Relaxed structures: AgInSb

In AgInSb, a fraction x of the In atoms was replaced by Sn. Every composition used one cell of 12 atoms with 4 of these sites, and the atoms and the lattice relaxed.

AgInSb (Ima2), relaxed in PBEsol (our DFT code) (doubtful: the k-mesh, or the interpolation on it, may be too coarse):
{"group": "Ima2", "cell": {"a": 5.83, "b": 6.841, "c": 6.851}, "sites": [["Ag", "4a", 0, 0, 0.7497], ["In", "4b", 0.25, 0.1587, 0.4073], ["Sb", "4b", 0.25, 0.6596, 0.593]]}

AgInSb (Ima2), relaxed in r2SCAN-L (VASP) (doubtful: the k-mesh, or the interpolation on it, may be too coarse):
{"group": "Ima2", "cell": {"a": 5.999, "b": 6.932, "c": 6.982}, "sites": [["Ag", "4a", 0, 0, 0.7527], ["In", "4b", 0.25, 0.1551, 0.404], ["Sb", "4b", 0.25, 0.6662, 0.5933]]}

AgInSb (Ima2), relaxed in r2SCAN (our DFT code) (doubtful: the k-mesh, or the interpolation on it, may be too coarse):
{"group": "Ima2", "cell": {"a": 5.964, "b": 6.878, "c": 6.931}, "sites": [["Ag", "4a", 0, 0, 0.7511], ["In", "4b", 0.25, 0.1568, 0.4059], ["Sb", "4b", 0.25, 0.664, 0.593]]}

AgInSb (Ima2), relaxed in HSE06 (our DFT code) (doubtful: the k-mesh, or the interpolation on it, may be too coarse):
{"group": "Ima2", "cell": {"a": 5.942, "b": 6.893, "c": 6.941}, "sites": [["Ag", "4a", 0, 0, 0.7527], ["In", "4b", 0.25, 0.1549, 0.4044], ["Sb", "4b", 0.25, 0.6638, 0.5929]]}

AgInSb (Ima2), relaxed in optB88-vdW (CP2K) (doubtful: the k-mesh, or the interpolation on it, may be too coarse):
{"group": "Ima2", "cell": {"a": 6.045, "b": 7.067, "c": 7.109}, "sites": [["Ag", "4a", 0, 0, 0.7514], ["In", "4b", 0.25, 0.156, 0.4057], ["Sb", "4b", 0.25, 0.6648, 0.5929]]}

Ag4In3SnSb4 (Pm), relaxed in r2SCAN (our DFT code) (doubtful: the k-mesh, or the interpolation on it, may be too coarse):
{"group": "Pm", "cell": {"a": 6.911, "b": 5.911, "c": 7.05, "beta": 90.04}, "sites": [["Ag", "2c", 0.5119, 0.2473, 0.7464], ["Ag", "2c", 0.9924, 0.2481, 0.25], ["In", "1a", 0.1737, 0, 0.5715], ["In", "1a", 0.3231, 0, 0.065], ["In", "1b", 0.8602, 0.5, 0.6327], ["Sb", "1a", 0.6464, 0, 0.356], ["Sb", "1a", 0.8496, 0, 0.8669], ["Sb", "1b", 0.183, 0.5, 0.9352], ["Sb", "1b", 0.3185, 0.5, 0.4401], ["Sn", "1b", 0.637, 0.5, 0.1396]]}

Ag2InSnSb2 (Cm), relaxed in PBEsol (our DFT code) (doubtful: the k-mesh, or the interpolation on it, may be too coarse):
{"group": "Cm", "cell": {"a": 9.798, "b": 5.713, "c": 6.902, "beta": 134.42}, "sites": [["Ag", "4b", 0.2508, 0.25, 0.2515], ["In", "2a", 0.0919, 0.5, 0.4356], ["Sb", "2a", 0.0903, 0, 0.7469], ["Sb", "2a", 0.407, 0.5, 0.061], ["Sn", "2a", 0.4092, 0, 0.7535]]}

Ag2InSnSb2 (Cm), relaxed in r2SCAN-L (VASP) (doubtful: the k-mesh, or the interpolation on it, may be too coarse):
{"group": "Cm", "cell": {"a": 9.949, "b": 5.856, "c": 7.018, "beta": 134.53}, "sites": [["Ag", "4b", 0.2507, 0.25, 0.251], ["In", "2a", 0.0928, 0.5, 0.4386], ["Sb", "2a", 0.0875, 0, 0.7429], ["Sb", "2a", 0.4093, 0.5, 0.0614], ["Sn", "2a", 0.409, 0, 0.7551]]}

Ag2InSnSb2 (Cm), relaxed in r2SCAN (our DFT code) (doubtful: the k-mesh, or the interpolation on it, may be too coarse):
{"group": "Cm", "cell": {"a": 9.908, "b": 5.805, "c": 6.979, "beta": 134.5}, "sites": [["Ag", "4b", 0.251, 0.25, 0.2521], ["In", "2a", 0.0916, 0.5, 0.4359], ["Sb", "2a", 0.0887, 0, 0.7444], ["Sb", "2a", 0.408, 0.5, 0.0602], ["Sn", "2a", 0.4098, 0, 0.7553]]}

Ag2InSnSb2 (Cm), relaxed in HSE06 (our DFT code) (doubtful: the k-mesh, or the interpolation on it, may be too coarse):
{"group": "Cm", "cell": {"a": 9.902, "b": 5.796, "c": 6.975, "beta": 134.47}, "sites": [["Ag", "4b", 0.2506, 0.25, 0.2506], ["In", "2a", 0.0933, 0.5, 0.4387], ["Sb", "2a", 0.0898, 0, 0.7454], ["Sb", "2a", 0.4074, 0.5, 0.06], ["Sn", "2a", 0.4084, 0, 0.7548]]}

Ag2InSnSb2 (Cm), relaxed in optB88-vdW (CP2K) (doubtful: the k-mesh, or the interpolation on it, may be too coarse):
{"group": "Cm", "cell": {"a": 10.159, "b": 5.923, "c": 7.148, "beta": 134.35}, "sites": [["Ag", "4b", 0.2517, 0.2499, 0.2514], ["In", "2a", 0.0907, 0.5, 0.4344], ["Sb", "2a", 0.0851, 0, 0.7422], ["Sb", "2a", 0.4114, 0.5, 0.0653], ["Sn", "2a", 0.4093, 0, 0.7553]]}

AgSnSb (Ima2), relaxed in PBEsol (our DFT code) (doubtful: the k-mesh, or the interpolation on it, may be too coarse):
{"group": "Ima2", "cell": {"a": 5.713, "b": 7.014, "c": 6.963}, "sites": [["Ag", "4a", 0, 0, 0.7501], ["Sb", "4b", 0.25, 0.6572, 0.5945], ["Sn", "4b", 0.25, 0.1566, 0.4054]]}

AgSnSb (Ima2), relaxed in r2SCAN-L (VASP) (doubtful: the k-mesh, or the interpolation on it, may be too coarse):
{"group": "Ima2", "cell": {"a": 5.856, "b": 7.11, "c": 7.065}, "sites": [["Ag", "4a", 0, 0, 0.7509], ["Sb", "4b", 0.25, 0.6593, 0.5971], ["Sn", "4b", 0.25, 0.153, 0.4019]]}

AgSnSb (Ima2), relaxed in r2SCAN (our DFT code) (doubtful: the k-mesh, or the interpolation on it, may be too coarse):
{"group": "Ima2", "cell": {"a": 5.8, "b": 7.092, "c": 7.041}, "sites": [["Ag", "4a", 0, 0, 0.75], ["Sb", "4b", 0.25, 0.6582, 0.5968], ["Sn", "4b", 0.25, 0.1553, 0.4032]]}

AgSnSb (Ima2), relaxed in HSE06 (our DFT code) (doubtful: the k-mesh, or the interpolation on it, may be too coarse):
{"group": "Ima2", "cell": {"a": 5.799, "b": 7.088, "c": 7.021}, "sites": [["Ag", "4a", 0, 0, 0.751], ["Sb", "4b", 0.25, 0.6581, 0.5967], ["Sn", "4b", 0.25, 0.154, 0.4023]]}

AgSnSb (Ima2), relaxed in optB88-vdW (CP2K) (doubtful: the k-mesh, or the interpolation on it, may be too coarse):
{"group": "Ima2", "cell": {"a": 5.905, "b": 7.3, "c": 7.248}, "sites": [["Ag", "4a", 0, 0, 0.2474], ["Sb", "4b", 0.25, 0.1612, 0.9073], ["Sn", "4b", 0.25, 0.6558, 0.0953]]}
